Relaxed structures: SnPtSe4

In SnPtSe4, every Se atom was replaced by S or Te. Each began in the structure of SnPtSe4, and the atoms and the lattice relaxed within its symmetry.

SnPtSe4 (Imma), relaxed in LDA (GPAW):
{"group": "Imma", "cell": {"a": 7.37, "b": 7.537, "c": 10.404}, "sites": [["Pt", "4d", 0.25, 0.25, 0.75], ["Se", "8h", 0, 0.0279, 0.7453], ["Se", "8i", 0.2403, 0.25, 0.51], ["Sn", "4a", 0, 0, 0]]}

SnPtS4 (Imma), relaxed in LDA (GPAW):
{"group": "Imma", "cell": {"a": 7.036, "b": 7.224, "c": 9.983}, "sites": [["Pt", "4d", 0.25, 0.25, 0.75], ["S", "8h", 0, 0.0311, 0.7476], ["S", "8i", 0.2442, 0.25, 0.5125], ["Sn", "4a", 0, 0, 0]]}

SnPtTe4 (Imma), relaxed in LDA (GPAW):
{"group": "Imma", "cell": {"a": 7.79, "b": 8.007, "c": 11.139}, "sites": [["Pt", "4d", 0.25, 0.25, 0.75], ["Sn", "4a", 0, 0, 0], ["Te", "8h", 0, 0.0236, 0.7428], ["Te", "8i", 0.2289, 0.25, 0.5099]]}

SnPtS4 (Imma), held on the lattice of SnPtSe4, relaxed in LDA (GPAW):
{"group": "Imma", "cell": {"a": 7.372, "b": 7.538, "c": 10.402}, "sites": [["Pt", "4d", 0.25, 0.25, 0.75], ["S", "8h", 0, 0.0462, 0.7523], ["S", "8i", 0.2442, 0.25, 0.9796], ["Sn", "4a", 0, 0, 0]]}
